Computed properties of Ca2PdGe (Amm2)

This crystal was modelled from Ba2PdGe (Amm2) by replacing Ba by Ca.

How was it computed?
Our DFT code relaxed the cell in r2SCAN, with our DFT code's soft PAW datasets, plane waves to 500 eV, Gaussian smearing of 0.1 eV. A copy was also relaxed with PBEsol (our DFT code).

Computing times, on virtual CPUs of a shared AMD EPYC server
Method | k-points | One run
r2SCAN (our DFT code) | 8×9×9 | 67 s on 1 CPU
PBEsol (our DFT code) | 8×9×9 | 42 s on 1 CPU
SCAN+rVV10 (VASP) | 8×9×9 | not given
r2SCAN+SOC (our DFT code) | 8×9×9 | 2.2 min on 1 CPU
One run is the wall time to compute the 4-atom cell from scratch, at fixed geometry with those k-points, plus any analysis of its bands, orbitals and charges, which differs between methods.

The plasma energy is the unscreened one, from the bands' slopes on the Fermi surface, which was sampled on a fine grid of its own, and not on the k-mesh. It is not the plasmon's energy, which is shifted by transitions between bands. Among metals that have been measured, Drude fits to optical data mostly come within 10% of such values for simple and noble metals. They are up to about 40% lower for transition metals and their compounds, and lower still for strongly correlated ones. The mean over directions is a root mean square. The resistivity is only the part that phonons cause in a perfect, ordered crystal, by the Boltzmann equation with harmonic phonons and no thermal expansion. In tests, half of 74 compounds measured 1.1 to 2 times r2SCAN's value, or 1.2 to 2.1 times PBEsol's, in part from their defects. A quarter measured more, carbides often several times as much, and a few about a third less than was computed. The mean over directions is the inverse of the mean conductivity, and is near a polycrystal's value.

Where are the atoms?
The crystal is orthorhombic (Amm2). Its primitive cell in POSCAR format:
Ca2PdGe
1.0
4.4339 0 0
0 2.2545 5.0257
0 -2.2545 5.0257
Ge Pd Ca
1 1 2
Direct
0.5 0.4064 0.4064
0 0.2973 0.2973
0 0.9971 0.9971
0.5 0.7099 0.7099

What does the calculation predict?
Property | Method and value
Formation energy (eV/atom) | r2SCAN gives −0.710, PBEsol gives −0.662
Volume per atom (Å³) | r2SCAN gives 25.12, PBEsol gives 24.37
Resistivity from phonons at 300 K (mean over directions), in μΩ cm | r2SCAN gives 51.4, PBEsol gives 39.6
Drude plasma energy (mean over directions), in eV | r2SCAN gives 3.61, PBEsol gives 3.85

It has no band gap in r2SCAN.

What is known of its stability?
At 0 K, r2SCAN finds no imaginary vibration in a supercell of 48 atoms.